Monoclinic CaCuF5 from first principles

The starting structure is Materials Project mp-1442904.

Structure relaxed by r2SCAN in our DFT code. Relaxed separately: PBEsol (our DFT code) and the machine-learned potential SevenNet-l3i5+D3(BJ).

Computing times, on virtual CPUs of a shared AMD EPYC server
Method | k-points | One run
r2SCAN (our DFT code) | 7×7×5 | 2.4 min on 6 CPUs
r2SCAN (VASP) | 7×7×5 | not given
PBEsol (our DFT code) | 7×7×5 | 2.3 min on 2 CPUs
r2SCAN+D3(BJ)-ATM (our DFT code) | 7×7×5 | 84 s on 6 CPUs
HSE06 (our DFT code) | 7×7×5 | 2 min on 16 CPUs
SevenNet-l3i5+D3(BJ) | n/a | under 1 s on 1 CPU
PBEsol+DMFT (w2dynamics) | 8×8×6 | not given
One run is the wall time to compute the 14-atom cell from scratch, at fixed geometry with those k-points, plus any analysis of its bands, orbitals and charges, which differs between methods. DMFT's k-points and times are for primitive cells, which can have fewer atoms, and one run covers its bands and all the iterations of its loop.

r2SCAN often misses the gap of magnetic compounds like this one. The density of states is a broadened average over interpolated bands, and can be 20% or more from the value at the Fermi level itself. Bulk CaCuF5 was computed with parallel spins. At its relaxed geometry under PBEsol, the lower of two antiparallel starts ends about 65 meV per magnetic atom lower, so the moment, gap and stability given are not the ground state's. That test may not hold for r2SCAN, which finds much larger moments.

The crystal is monoclinic (C2/c). Its primitive cell in extended XYZ format, in Å:
14
Lattice="4.4515 -3.2018 0.0395 4.4515 3.2018 0.0395 -3.2113 0 6.748" pbc="T T T"
F 3.649 -2.701 1.727
F 2.043 2.701 5.101
F 1.45 -1.334 6.6
F 4.242 1.334 0.227
F 2.636 -1.334 3.601
F 3.055 1.334 3.226
F 0.044 0.142 4.189
F 5.648 -0.142 2.638
F 4.042 0.142 6.012
F 1.649 -0.142 0.815
Ca 3.649 -0.292 1.727
Ca 2.043 0.292 5.101
Cu 0 0 0
Cu -1.606 0 3.374

Ca has 7 F at 2.20 to 2.41 Å; Cu has 6 F at 1.85 to 1.93 Å.

At 0 K, PBEsol finds a vibration that is very soft or unstable.

Property | Method and value
Formation energy (eV/atom) | r2SCAN gives −2.746, SevenNet-l3i5+D3(BJ) gives −2.489
Density of states within 0.4 eV of E_F (states/eV per atom) | PBEsol gives 0.30

Local-orbital LDA in the program CP2K has no result, as it didn't converge within the allowed steps. The hybrid M05 in the program VASP has no result, as it ends with partly filled bands, in which exact exchange at long range can trap a run.